Relaxed structures: BaNi2As2

Superlattices of BaNi2As2 and BaPd2As2 were built with (100) interfaces. Each has n planes of Ni and then n of Pd, and n was varied. Indices refer to the conventional cell of the ordered crystal (C2/m). Each stands free: its atoms and lattice relaxed, so the two kinds of layer share one in-plane lattice. The two pure crystals are given unstrained, in the same structure.

BaPd2As2 (C2/m), relaxed in PBEsol (VASP):
{"group": "C2/m", "cell": {"a": 11.349, "b": 4.451, "c": 4.468, "beta": 112.94}, "sites": [["As", "4i", 0.1317, 0.5, 0.6168], ["Ba", "2a", 0, 0, 0], ["Pd", "4i", 0.249, 0, 0.7723]]}
